Relaxed structures: Ba2MgB2O6

In Ba2MgB2O6, one O atom in 24 was replaced by Cl or Se. All runs used one cell of 44 atoms, in which the atoms and the lattice relaxed.

Ba2MgB2O6 (R-3m), relaxed in PBEsol+D3(BJ) (our DFT code):
{"group": "R-3m", "cell": {"a": 5.304, "c": 16.089}, "sites": [["B", "6c", 0, 0, 0.4116], ["Ba", "6c", 0, 0, 0.2236], ["Mg", "3a", 0, 0, 0], ["O", "18h", 0.0316, 0.5158, 0.2561]]}

Ba2MgB2O6 (R-3m), relaxed in r2SCAN+D3(BJ) (our DFT code):
{"group": "R-3m", "cell": {"a": 5.339, "c": 16.422}, "sites": [["B", "6c", 0, 0, 0.4103], ["Ba", "6c", 0, 0, 0.2237], ["Mg", "3a", 0, 0, 0], ["O", "18h", 0.0339, 0.517, 0.2573]]}

Ba2MgB2O6 (R-3m), relaxed in HSE06 (our DFT code):
{"group": "R-3m", "cell": {"a": 5.337, "c": 16.708}, "sites": [["B", "6c", 0, 0, 0.4099], ["Ba", "6c", 0, 0, 0.2242], ["Mg", "3a", 0, 0, 0], ["O", "18h", 0.0344, 0.5172, 0.2575]]}

Ba2MgB2O6 (R-3m), relaxed in HISS (our DFT code):
{"group": "R-3m", "cell": {"a": 5.325, "c": 16.553}, "sites": [["B", "6c", 0, 0, 0.4102], ["Ba", "6c", 0, 0, 0.2236], ["Mg", "3a", 0, 0, 0], ["O", "18h", 0.035, 0.5175, 0.2572]]}

Cl substituting for O in Ba2MgB2O6 (R-3m), 1 in 24, spin-polarized, relaxed in r2SCAN (our DFT code):
44
Lattice="0.0325 -6.1462 -5.5774 -5.6514 3.2628 -5.7591 5.339 3.045 -5.5774" pbc="T T T"
Ba -0.319 0.184 -13.126
O -3.018 0.062 -12.669
O -1.563 2.582 -12.669
O 1.186 -2.075 -12.602
O 2.39 0.01 -12.602
B 2.376 -1.372 -12.488
B -3.05 -1.307 -12.539
B -0.394 3.295 -12.539
O -1.883 -2.006 -12.282
O 0.796 2.634 -12.282
O 3.558 -2.054 -12.219
Mg -0.227 -2.932 -11.293
Mg 2.426 1.663 -11.293
Mg -2.721 1.571 -11.228
O -1.169 0.675 -10.273
O -5.476 -1.293 -9.977
B 0.017 -0.01 -10.012
O -4.247 0.773 -9.964
O -2.793 3.292 -9.964
O -1.618 5.389 -9.977
O 0.001 -1.393 -9.916
O 1.207 0.696 -9.916
Ba 2.756 -1.591 -9.466
Ba -2.751 -1.466 -9.465
Ba -0.106 3.116 -9.465
Ba -3.147 1.817 -7.595
Ba -0.221 -3.147 -7.474
Ba 2.615 1.765 -7.474
O -1.697 -0.441 -7.111
O -0.467 1.69 -7.111
O 1.379 -5.242 -6.865
O 5.229 1.427 -6.865
Cl 1.18 -0.681 -6.845
B -0.778 0.449 -6.651
Mg -5.549 3.204 -5.665
O -3.895 2.249 -4.653
O -0.973 -2.476 -4.633
O 1.658 2.081 -4.633
B -2.71 1.564 -4.403
B 0.193 -3.167 -4.343
O -2.717 0.178 -4.279
B 2.839 1.416 -4.343
O -1.513 2.264 -4.279
Ba 0.08 -0.046 -3.938

Cl substituting for O in Ba2MgB2O6 (R-3m), 1 in 24, spin-polarized, relaxed in PBEsol (VASP):
44
Lattice="0.0239 -6.1242 -5.5145 -5.5799 3.2216 -5.6698 5.3157 3.0414 -5.5145" pbc="T T T"
Mg -0.195 0.112 -16.638
Ba -0.275 0.159 -12.947
O 1.213 -2.093 -12.458
O 2.419 -0.004 -12.458
O -2.975 0.06 -12.531
O -1.539 2.546 -12.531
B -3.002 -1.317 -12.393
B -0.361 3.258 -12.393
B 2.408 -1.39 -12.338
O 3.595 -2.076 -12.058
O -1.834 -2.014 -12.117
O 0.827 2.595 -12.117
Mg -0.164 -2.969 -11.132
Mg -2.676 1.545 -11.07
Mg 2.489 1.626 -11.132
O -1.135 0.655 -10.143
B 0.049 -0.028 -9.862
O 0.033 -1.417 -9.76
O -5.426 -1.313 -9.822
O 1.244 0.68 -9.76
O -4.192 0.757 -9.817
O -2.751 3.252 -9.817
O -1.576 5.356 -9.822
Ba -2.716 -1.485 -9.36
Ba -0.072 3.094 -9.36
Ba 2.747 -1.586 -9.325
Ba -3.099 1.789 -7.458
Ba -0.212 -3.127 -7.393
Ba 2.602 1.747 -7.393
O -1.665 -0.467 -7.052
O -0.428 1.675 -7.052
O 1.349 -5.211 -6.814
Cl 1.15 -0.664 -6.751
O 5.187 1.437 -6.814
B -0.726 0.419 -6.593
O -0.998 -2.448 -4.59
O 1.621 2.089 -4.59
O -3.856 2.226 -4.593
B 0.171 -3.143 -4.287
B 2.808 1.423 -4.287
B -2.67 1.542 -4.326
O -2.676 0.15 -4.194
O -1.468 2.242 -4.194
Ba 0.089 -0.051 -3.869

Cl substituting for O in Ba2MgB2O6 (R-3m), 1 in 24, spin-polarized, relaxed in PBEsol+D3(BJ) (our DFT code):
44
Lattice="-0.0042 -6.0871 -5.4116 -5.5415 3.1994 -5.5891 5.2695 3.0472 -5.4116" pbc="T T T"
Mg -0.243 0.14 -16.369
Ba -0.279 0.161 -12.735
O -2.97 0.067 -12.329
O -1.543 2.539 -12.329
O 1.196 -2.076 -12.238
B -2.99 -1.307 -12.204
O 2.396 0.002 -12.238
B -0.363 3.243 -12.204
B 2.39 -1.38 -12.134
O 3.578 -2.066 -11.879
O -1.821 -1.999 -11.945
O 0.821 2.577 -11.945
Mg -0.178 -2.952 -10.93
Mg -2.683 1.549 -10.884
Mg 2.467 1.63 -10.93
O -1.168 0.674 -9.938
O -5.43 -1.291 -9.67
B 0.013 -0.007 -9.669
O -4.202 0.769 -9.653
O -2.767 3.255 -9.653
O -1.597 5.348 -9.67
O -0.002 -1.391 -9.576
O 1.204 0.698 -9.576
Ba 2.692 -1.554 -9.153
Ba -2.74 -1.463 -9.198
Ba -0.104 3.104 -9.198
Ba -0.214 -3.092 -7.281
Ba 2.571 1.731 -7.281
Ba -3.061 1.767 -7.343
O -1.645 -0.476 -6.942
O -0.41 1.662 -6.942
O 1.329 -5.178 -6.699
O 5.148 1.438 -6.699
Cl 1.126 -0.65 -6.617
B -0.707 0.408 -6.478
O -1.042 -2.407 -4.483
O 1.564 2.106 -4.483
O -3.864 2.231 -4.502
B -2.679 1.546 -4.253
B 0.127 -3.104 -4.199
B 2.752 1.441 -4.199
O -2.683 0.161 -4.134
O -1.481 2.243 -4.134
Ba 0.057 -0.033 -3.747

Cl substituting for O in Ba2MgB2O6 (R-3m), 1 in 24, spin-polarized, relaxed in r2SCAN+D3(BJ) (our DFT code):
44
Lattice="0.0145 -6.1297 -5.5225 -5.6159 3.2424 -5.7074 5.3158 3.0523 -5.5225" pbc="T T T"
Ba -0.304 0.176 -13.003
O -3 0.058 -12.554
O -1.55 2.57 -12.554
O 1.195 -2.077 -12.475
O 2.396 0.003 -12.475
B 2.386 -1.377 -12.369
B -3.029 -1.311 -12.431
B -0.379 3.279 -12.431
O -1.862 -2.008 -12.181
O 0.808 2.616 -12.181
O 3.571 -2.062 -12.115
Mg -0.211 -2.941 -11.172
Mg 2.441 1.653 -11.172
Mg -2.713 1.566 -11.119
O -1.179 0.681 -10.156
O -5.474 -1.287 -9.891
B 0.005 -0.003 -9.9
O -4.247 0.775 -9.872
O -2.794 3.29 -9.872
O -1.623 5.384 -9.891
O -0.01 -1.385 -9.809
O 1.194 0.702 -9.809
Ba 2.728 -1.575 -9.363
Ba -2.759 -1.463 -9.376
Ba -0.113 3.121 -9.376
Ba -3.115 1.799 -7.522
Ba -0.216 -3.128 -7.42
Ba 2.601 1.751 -7.42
O -1.677 -0.452 -7.049
O -0.447 1.678 -7.049
O 1.365 -5.224 -6.808
Cl 1.17 -0.676 -6.767
O 5.206 1.43 -6.808
B -0.757 0.437 -6.586
Mg -5.544 3.201 -5.638
O -1.009 -2.448 -4.579
O 1.616 2.098 -4.579
O -3.893 2.248 -4.602
B -2.708 1.563 -4.359
B 0.159 -3.142 -4.3
B 2.8 1.433 -4.3
O -2.714 0.178 -4.24
O -1.511 2.261 -4.24
Ba 0.064 -0.037 -3.863

Cl substituting for O in Ba2MgB2O6 (R-3m), 1 in 24, spin-polarized, relaxed in HSE06 (our DFT code):
44
Lattice="0.1038 -6.1273 -5.6655 -5.7904 3.3431 -5.8781 5.3582 2.9738 -5.6655" pbc="T T T"
Ba -0.453 0.262 -13.362
O 1.038 -1.993 -12.869
O -3.132 0.134 -12.891
O 2.245 0.097 -12.869
O -1.682 2.646 -12.891
B 2.211 -1.276 -12.713
B -3.175 -1.222 -12.721
B -0.529 3.361 -12.721
O -2.019 -1.922 -12.43
O 3.367 -1.944 -12.371
O 0.655 2.709 -12.43
Mg -0.379 -2.806 -11.558
Mg 2.24 1.731 -11.558
Mg -2.783 1.607 -11.436
O -1.158 0.669 -10.528
B 0.022 -0.013 -10.247
O 0.008 -1.389 -10.131
O -5.437 -1.287 -10.107
O 1.207 0.688 -10.131
O -4.225 0.788 -10.122
O -2.795 3.265 -10.122
O -1.604 5.353 -10.107
Ba 2.814 -1.625 -9.68
Ba -2.717 -1.435 -9.614
Ba -0.115 3.07 -9.614
Ba -3.297 1.903 -7.762
Ba -0.264 -3.176 -7.498
Ba 2.618 1.817 -7.498
O -1.823 -0.354 -7.226
O -0.605 1.755 -7.226
Cl 1.18 -0.681 -7.003
O 1.404 -5.243 -6.94
O 5.243 1.406 -6.94
B -0.905 0.522 -6.778
Mg -5.504 3.177 -5.659
O -0.774 -2.583 -4.757
O 1.85 1.962 -4.757
O -3.88 2.24 -4.801
B -2.706 1.562 -4.502
B 0.37 -3.249 -4.402
O -2.724 0.184 -4.35
B 2.999 1.304 -4.402
O -1.521 2.267 -4.35
Ba 0.137 -0.079 -4.157

Cl substituting for O in Ba2MgB2O6 (R-3m), 1 in 24, spin-polarized, relaxed in HISS (our DFT code):
44
Lattice="0.079 -6.1088 -5.5963 -5.734 3.3105 -5.8064 5.3298 2.986 -5.5963" pbc="T T T"
Ba -0.423 0.244 -13.2
O 1.067 -2.002 -12.7
O -3.098 0.115 -12.747
O 2.267 0.077 -12.7
O -1.648 2.625 -12.747
B 2.24 -1.294 -12.555
B -3.139 -1.238 -12.589
B -0.498 3.338 -12.589
O -1.987 -1.932 -12.295
O 0.68 2.686 -12.295
O 3.395 -1.96 -12.237
Mg -0.342 -2.825 -11.396
Mg 2.276 1.709 -11.396
Mg -2.763 1.595 -11.296
O -1.157 0.668 -10.385
B 0.017 -0.01 -10.093
O 0.001 -1.381 -9.979
O -5.437 -1.279 -10.003
O 1.196 0.69 -9.979
O -4.225 0.783 -10.002
O -2.79 3.268 -10.002
O -1.611 5.348 -10.003
Ba 2.789 -1.61 -9.532
Ba -2.726 -1.435 -9.502
Ba -0.12 3.079 -9.502
Ba -3.237 1.869 -7.662
Ba -0.264 -3.14 -7.445
Ba 2.588 1.799 -7.445
O -1.778 -0.376 -7.14
O -0.563 1.728 -7.14
O 1.388 -5.222 -6.884
Cl 1.176 -0.679 -6.888
O 5.216 1.409 -6.884
B -0.865 0.499 -6.684
Mg -5.497 3.174 -5.63
O -0.829 -2.54 -4.681
O 1.785 1.988 -4.681
O -3.871 2.235 -4.737
B -2.701 1.56 -4.444
B 0.313 -3.211 -4.35
O -2.716 0.187 -4.298
B 2.937 1.335 -4.35
O -1.52 2.259 -4.298
Ba 0.121 -0.07 -4.034

Se substituting for O in Ba2MgB2O6 (R-3m), 1 in 24, relaxed in r2SCAN (our DFT code):
44
Lattice="0.0289 -6.1418 -5.6132 -5.7285 3.3073 -5.8504 5.3334 3.0459 -5.6132" pbc="T T T"
Ba -0.443 0.256 -13.248
O 1.076 -2.02 -12.764
O 2.287 0.078 -12.764
O -4.365 -1.948 -12.734
O -3.122 0.111 -12.739
O -1.657 2.649 -12.739
O -0.495 4.754 -12.734
B -3.149 -1.258 -12.631
B 2.255 -1.302 -12.609
B -0.485 3.356 -12.631
O -1.981 -1.956 -12.379
O 0.704 2.693 -12.379
O 3.421 -1.975 -12.272
Mg -0.34 -2.852 -11.454
Mg 2.3 1.721 -11.454
Mg -2.814 1.624 -11.287
O -1.239 0.715 -10.341
B -0.04 0.023 -10.154
O -0.057 -1.359 -10.09
O -5.515 -1.278 -10.069
O 1.148 0.729 -10.09
O -1.651 5.415 -10.069
O -4.296 0.799 -9.996
O -2.84 3.321 -9.996
Ba 2.721 -1.571 -9.567
Ba -2.788 -1.451 -9.554
Ba -0.138 3.14 -9.554
Ba -3.209 1.853 -7.659
Ba -0.244 -3.22 -7.544
Ba 2.667 1.822 -7.544
O -1.778 -0.372 -7.172
O -0.567 1.726 -7.172
B -0.663 0.383 -7.115
Se 1.036 -0.598 -6.919
Mg -5.545 3.201 -5.681
O -3.899 2.251 -4.748
O -0.94 -2.5 -4.592
O 1.695 2.064 -4.592
B -2.713 1.566 -4.507
O -2.711 0.181 -4.39
O -1.512 2.258 -4.39
B 0.225 -3.189 -4.32
B 2.874 1.4 -4.32
Ba 0.088 -0.051 -3.983

Se substituting for O in Ba2MgB2O6 (R-3m), 1 in 24, relaxed in PBEsol (VASP):
44
Lattice="0.0116 -6.1315 -5.5334 -5.6209 3.2452 -5.7225 5.3158 3.0557 -5.5334" pbc="T T T"
Mg -0.228 0.132 -16.691
Ba -0.343 0.198 -12.999
O 1.174 -2.074 -12.544
O 2.383 0.02 -12.544
O -3.022 0.076 -12.546
O -1.577 2.579 -12.546
B 2.364 -1.365 -12.401
B -3.052 -1.301 -12.439
B -0.399 3.294 -12.439
O -1.882 -1.997 -12.175
O 0.788 2.629 -12.175
O 3.545 -2.047 -12.086
Mg -0.217 -2.926 -11.221
Mg 2.425 1.651 -11.221
Mg -2.732 1.578 -11.075
O -1.19 0.687 -10.135
O -0.011 -1.392 -9.876
O -5.468 -1.299 -9.878
B 0.009 -0.005 -9.94
O 1.2 0.705 -9.876
O -1.609 5.385 -9.878
O -4.244 0.773 -9.802
O -2.791 3.289 -9.802
Ba 2.715 -1.568 -9.377
Ba -2.754 -1.482 -9.409
Ba -0.093 3.126 -9.409
Ba -0.21 -3.199 -7.47
Ba -3.134 1.81 -7.484
Ba 2.665 1.781 -7.47
O -1.736 -0.408 -7.082
O -0.515 1.708 -7.082
B -0.617 0.356 -7.017
O 1.342 -5.228 -6.819
Se 1.064 -0.614 -6.789
O 5.198 1.452 -6.819
O -3.873 2.236 -4.626
O -1.009 -2.447 -4.536
O 1.614 2.097 -4.536
B -2.682 1.548 -4.398
B 0.163 -3.147 -4.259
O -2.672 0.156 -4.291
B 2.807 1.432 -4.259
O -1.472 2.236 -4.291
Ba 0.085 -0.049 -3.886

Se substituting for O in Ba2MgB2O6 (R-3m), 1 in 24, relaxed in PBEsol+D3(BJ) (our DFT code):
44
Lattice="-0.0116 -6.0967 -5.4331 -5.5686 3.215 -5.6288 5.2741 3.0584 -5.4331" pbc="T T T"
Mg -0.284 0.164 -16.431
Ba -0.319 0.184 -12.783
O 1.185 -2.075 -12.318
O 2.389 0.011 -12.318
O -2.993 0.073 -12.344
O -1.559 2.556 -12.344
B 2.374 -1.371 -12.191
B -3.019 -1.301 -12.246
B -0.383 3.265 -12.246
O -1.85 -1.992 -11.992
O 0.8 2.598 -11.992
O 3.558 -2.054 -11.901
Mg -0.2 -2.924 -11.009
Mg 2.432 1.636 -11.009
Mg -2.714 1.567 -10.878
O -1.204 0.695 -9.925
O -0.029 -1.378 -9.683
O -5.462 -1.284 -9.715
B -0.009 0.005 -9.738
O 1.179 0.714 -9.683
O -1.619 5.372 -9.715
O -4.236 0.775 -9.629
O -2.789 3.281 -9.629
Ba -2.769 -1.469 -9.246
Ba 2.675 -1.544 -9.194
Ba -0.112 3.132 -9.246
Ba -0.199 -3.158 -7.366
Ba 2.636 1.751 -7.366
Ba -3.093 1.786 -7.348
O -1.716 -0.417 -6.969
O -0.497 1.695 -6.969
B -0.604 0.349 -6.897
O 1.324 -5.193 -6.708
O 5.159 1.45 -6.708
Se 1.055 -0.609 -6.638
O -3.874 2.237 -4.523
O -1.053 -2.403 -4.439
O 1.554 2.114 -4.439
B -2.683 1.549 -4.312
B 0.12 -3.106 -4.177
O -2.672 0.162 -4.219
B 2.75 1.449 -4.177
O -1.476 2.233 -4.219
Ba 0.055 -0.032 -3.762

Se substituting for O in Ba2MgB2O6 (R-3m), 1 in 24, relaxed in r2SCAN+D3(BJ) (our DFT code):
44
Lattice="0.0017 -6.1319 -5.5471 -5.6501 3.2621 -5.7652 5.3112 3.0645 -5.5471" pbc="T T T"
Mg -0.251 0.145 -16.753
Ba -0.372 0.215 -13.075
O 1.153 -2.058 -12.574
O -4.299 -1.971 -12.583
O 2.359 0.03 -12.574
O -3.051 0.079 -12.583
O -1.594 2.602 -12.583
O -0.443 4.709 -12.583
B -3.079 -1.29 -12.489
B -0.422 3.312 -12.489
B 2.338 -1.35 -12.444
O -1.909 -1.986 -12.25
O 3.517 -2.03 -12.151
O 0.765 2.646 -12.25
Mg -0.269 -2.897 -11.278
Mg 2.374 1.681 -11.278
Mg -2.768 1.598 -11.134
O -1.231 0.711 -10.171
O -5.511 -1.277 -9.951
B -0.034 0.02 -9.994
O -1.649 5.411 -9.951
O -0.054 -1.362 -9.937
O 1.152 0.728 -9.937
O -4.286 0.786 -9.866
O -2.823 3.319 -9.866
Ba 2.694 -1.555 -9.423
Ba -2.794 -1.461 -9.438
Ba -0.132 3.15 -9.438
Ba -0.213 -3.193 -7.511
Ba -3.146 1.817 -7.543
Ba 2.659 1.781 -7.511
O -1.738 -0.399 -7.091
O -0.523 1.704 -7.091
B -0.627 0.362 -7.025
Se 1.052 -0.607 -6.797
O -3.898 2.251 -4.651
O -1.017 -2.447 -4.518
O 1.611 2.104 -4.518
B -2.709 1.564 -4.436
B 0.154 -3.146 -4.271
O -2.702 0.179 -4.336
B 2.801 1.44 -4.271
O -1.506 2.251 -4.336
Ba 0.065 -0.038 -3.877
